Relaxed structures: Pd2Pb

Biaxial strain was applied to Pd2Pb in the (0001) plane. Positive strain is tensile. The atoms and the rest of the lattice relaxed, so that the only stress is the imposed one.

Pd2Pb (P63/mmc), -2% biaxial strain in the (0001) plane, relaxed in r2SCAN (VASP):
{"group": "P6_3/mmc", "cell": {"a": 4.567, "c": 5.86}, "sites": [["Pb", "2d", "1/3", "2/3", 0.75], ["Pd", "2a", 0, 0, 0], ["Pd", "2c", "1/3", "2/3", 0.25]]}

Pd2Pb (P63/mmc), -2% biaxial strain in the (0001) plane, relaxed in PBEsol (Quantum ESPRESSO):
{"group": "P6_3/mmc", "cell": {"a": 4.521, "c": 5.784}, "sites": [["Pb", "2d", "1/3", "2/3", 0.75], ["Pd", "2a", 0, 0, 0], ["Pd", "2c", "1/3", "2/3", 0.25]]}

Pd2Pb (P63/mmc), -1% biaxial strain in the (0001) plane, relaxed in r2SCAN (VASP):
{"group": "P6_3/mmc", "cell": {"a": 4.613, "c": 5.8}, "sites": [["Pb", "2d", "1/3", "2/3", 0.75], ["Pd", "2a", 0, 0, 0], ["Pd", "2c", "1/3", "2/3", 0.25]]}

Pd2Pb (P63/mmc), -1% biaxial strain in the (0001) plane, relaxed in PBEsol (Quantum ESPRESSO):
{"group": "P6_3/mmc", "cell": {"a": 4.567, "c": 5.73}, "sites": [["Pb", "2d", "1/3", "2/3", 0.75], ["Pd", "2a", 0, 0, 0], ["Pd", "2c", "1/3", "2/3", 0.25]]}

Pd2Pb (P63/mmc), +1% biaxial strain in the (0001) plane, relaxed in r2SCAN (VASP):
{"group": "P6_3/mmc", "cell": {"a": 4.706, "c": 5.709}, "sites": [["Pb", "2d", "1/3", "2/3", 0.75], ["Pd", "2a", 0, 0, 0], ["Pd", "2c", "1/3", "2/3", 0.25]]}

Pd2Pb (P63/mmc), +1% biaxial strain in the (0001) plane, relaxed in PBEsol (Quantum ESPRESSO):
{"group": "P6_3/mmc", "cell": {"a": 4.659, "c": 5.646}, "sites": [["Pb", "2d", "1/3", "2/3", 0.75], ["Pd", "2a", 0, 0, 0], ["Pd", "2c", "1/3", "2/3", 0.25]]}

Pd2Pb (P63/mmc), +2% biaxial strain in the (0001) plane, relaxed in r2SCAN (VASP):
{"group": "P6_3/mmc", "cell": {"a": 4.753, "c": 5.672}, "sites": [["Pb", "2d", "1/3", "2/3", 0.75], ["Pd", "2a", 0, 0, 0], ["Pd", "2c", "1/3", "2/3", 0.25]]}

Pd2Pb (P63/mmc), +2% biaxial strain in the (0001) plane, relaxed in PBEsol (Quantum ESPRESSO):
{"group": "P6_3/mmc", "cell": {"a": 4.705, "c": 5.611}, "sites": [["Pb", "2d", "1/3", "2/3", 0.75], ["Pd", "2a", 0, 0, 0], ["Pd", "2c", "1/3", "2/3", 0.25]]}

Pd2Pb (P63/mmc), +2% biaxial strain in the (0001) plane, other dimensions held, relaxed in r2SCAN (VASP):
{"group": "P6_3/mmc", "cell": {"a": 4.753, "c": 5.751}, "sites": [["Pb", "2d", "1/3", "2/3", 0.75], ["Pd", "2a", 0, 0, 0], ["Pd", "2c", "1/3", "2/3", 0.25]]}

Pd2Pb (P63/mmc), +2% biaxial strain in the (0001) plane, other dimensions held, relaxed in PBEsol (Quantum ESPRESSO):
{"group": "P6_3/mmc", "cell": {"a": 4.705, "c": 5.685}, "sites": [["Pb", "2d", "1/3", "2/3", 0.75], ["Pd", "2a", 0, 0, 0], ["Pd", "2c", "1/3", "2/3", 0.25]]}
